Relaxed structures: Fe7Ni

Shear strain was applied to Fe7Ni between [110] and [001]. The strain is the decrease of the right angle between them, in hundredths of a radian. Only the atoms relaxed in the strained cells.

Fe7Ni (P4/mmm), spin-polarized, relaxed in PBE (VASP):
{"group": "P4/mmm", "cell": {"a": 2.856, "c": 11.339}, "sites": [["Fe", "1b", 0, 0, 0.5], ["Fe", "2g", 0, 0, 0.2506], ["Fe", "2h", 0.5, 0.5, 0.1265], ["Fe", "2h", 0.5, 0.5, 0.3755], ["Ni", "1a", 0, 0, 0]]}

Fe7Ni (P4/mmm), +1.5% shear strain between [110] and [001], spin-polarized, relaxed in PBE (VASP):
{"group": "C2/m", "cell": {"a": 4.039, "b": 4.039, "c": 11.34, "beta": 90.86}, "sites": [["Fe", "2c", 0, 0, 0.5], ["Fe", "4i", 0.0002, 0, 0.2507], ["Fe", "4i", 0.0009, 0.5, 0.3755], ["Fe", "4i", 0.0009, 0.5, 0.1265], ["Ni", "2a", 0, 0, 0]]}

Fe7Ni (P4/mmm), +3% shear strain between [110] and [001], spin-polarized, relaxed in PBE (VASP):
{"group": "C2/m", "cell": {"a": 4.04, "b": 4.039, "c": 11.341, "beta": 91.72}, "sites": [["Fe", "2c", 0, 0, 0.5], ["Fe", "4i", 0.0008, 0, 0.2507], ["Fe", "4i", 0.0019, 0.5, 0.3755], ["Fe", "4i", 0.002, 0.5, 0.1265], ["Ni", "2a", 0, 0, 0]]}

Fe7Ni (P4/mmm), +4.5% shear strain between [110] and [001], spin-polarized, relaxed in PBE (VASP):
{"group": "C2/m", "cell": {"a": 4.04, "b": 4.039, "c": 11.342, "beta": 92.58}, "sites": [["Fe", "2c", 0, 0, 0.5], ["Fe", "4i", 0.0012, 0, 0.2507], ["Fe", "4i", 0.0026, 0.5, 0.3756], ["Fe", "4i", 0.0029, 0.5, 0.1265], ["Ni", "2a", 0, 0, 0]]}
